Relaxed structures: HfTiO4

In HfTiO4, every Ti atom was replaced by V, Ge, Zr or W. Each began in the structure of HfTiO4, and the atoms and the lattice relaxed within its symmetry.

HfTiO4 (I-4m2), relaxed in PBEsol (GPAW):
{"group": "I-4m2", "cell": {"a": 3.894, "c": 10.053}, "sites": [["Hf", "2a", 0, 0, 0], ["O", "4e", 0, 0, 0.2134], ["O", "4f", 0, 0.5, 0.5543], ["Ti", "2d", 0, 0.5, 0.75]]}

HfGeO4 (I-4m2), relaxed in PBEsol (GPAW):
{"group": "I-4m2", "cell": {"a": 3.826, "c": 10.151}, "sites": [["Ge", "2d", 0, 0.5, 0.75], ["Hf", "2a", 0, 0, 0], ["O", "4e", 0, 0, 0.2119], ["O", "4f", 0, 0.5, 0.5636]]}

HfWO4 (I-4m2), relaxed in PBEsol (GPAW):
{"group": "I-4m2", "cell": {"a": 4.012, "c": 9.241}, "sites": [["Hf", "2a", 0, 0, 0], ["O", "4e", 0, 0, 0.2396], ["O", "4f", 0, 0.5, 0.5266], ["W", "2d", 0, 0.5, 0.75]]}

HfWO4 (I-4m2), held on the lattice of HfTiO4, relaxed in PBEsol (GPAW):
{"group": "I-4m2", "cell": {"a": 3.894, "c": 10.053}, "sites": [["Hf", "2a", 0, 0, 0], ["O", "4e", 0, 0, 0.231], ["O", "4f", 0, 0.5, 0.5446], ["W", "2d", 0, 0.5, 0.75]]}
